Orthorhombic RbNaCrO3 from first principles

The starting structure is that of CsNaTiO3 (Cmcm), with Ti replaced by Cr, and Cs replaced by Rb.

VASP relaxed the atoms and the lattice in PBE+U, with PBE PAW potentials (O, Na_pv, Cr_pv, Rb_sv), a 520 eV cutoff, Gaussian smearing of 0.05 eV, U = 3.7 eV on Cr d and 5×5×4 k-points along the computed cell's own vectors. r2SCAN was run once at that geometry, with no U, from the same starting spins. Its potential for Cr has the 3p shell in the core. The spins are collinear and spin–orbit coupling is left out, so no moment has an orbital part. An atom's moment is the part within a sphere round it, so the atoms' moments needn't add up to the cell's. In a test, such moments on V to Ni lay typically 0.2 to 0.4 μB from measured ordered moments. In a test, a search of spin orders like the one below ended with antiparallel spins for three in four known antiferromagnets, and with parallel ones for seven in eight ferromagnets.

Computing times, on virtual CPUs of a shared Intel Xeon server
Method | k-points | Work | Runs | Total CPU time
PBE+U (VASP) | 5×5×4 | 1 cell of 12 atoms, relaxed | 7 | 2.9 h
r2SCAN (VASP) | 5×5×4 | 1 cell of 12 atoms, fixed geometry | 1 | 20 min
A total includes any relaxation, mostly from another method's geometry, and further runs for band edges, spin states, other properties or references, whose cells and meshes can differ.

A machine-learned potential finds that the relaxed structure, once disturbed, distorts and gains about 44 meV per atom or more. The PBE+U formation energy is against the pure elements, each relaxed by the same method but with no U on Cr. It includes the fitted corrections of Wang et al. (2021) that the Materials Project uses: −0.687 eV for each O and −1.999 eV for each Cr. In a test on known compounds, such values lay typically 0.05 eV per atom from measured enthalpies, and over 0.18 in one case of ten. It doesn't show whether the crystal is stable against other compounds.

Net spin moment of the 12-atom cell: PBE+U gives 4.00 μB, r2SCAN gives 4.00 μB
Formation energy: PBE+U gives −1.966 eV/atom
Volume: PBE+U gives 15.10 Å³ per atom

In PBE+U the state given has parallel spins, and a gap at the computed k-points. Its spins started with sizes of 4 μB on Cr. The crystal was first relaxed from a start with parallel spins, and two other patterns of signs were then tried at that geometry. The first state is the one given. The nearest other had antiparallel spins that cancel, and lay 2 meV per atom of Cr above it. So small a difference leaves the true order open. The relaxation kept the symmetry of the atoms and their starting spins. Any distortions of under 0.02 Å were then averaged out.

The crystal is orthorhombic (Cmcm). Its 12-atom cell in extended XYZ format, in Å:
12
Lattice="2.9575 -5.486 0 2.9575 5.486 0 0 0 5.583" pbc="T T T"
O 2.958 -3.206 4.187
O 1.253 0 2.792
O 4.662 0 0
O 1.253 0 0
O 4.662 0 2.792
O 2.958 3.206 1.396
Na 2.958 -0.835 4.187
Na 2.958 0.835 1.396
Cr 2.958 -4.958 4.187
Cr 2.958 4.958 1.396
Rb 2.958 -2.562 1.396
Rb 2.958 2.562 4.187

Spin moments in μB, in the same order of atoms:
PBE+U: −0.07 −0.04 −0.04 −0.04 −0.04 −0.07 0.00 0.00 2.13 2.13 0.00 0.00
r2SCAN: −0.04 −0.02 −0.02 −0.02 −0.02 −0.04 0.00 0.00 2.03 2.03 0.00 0.00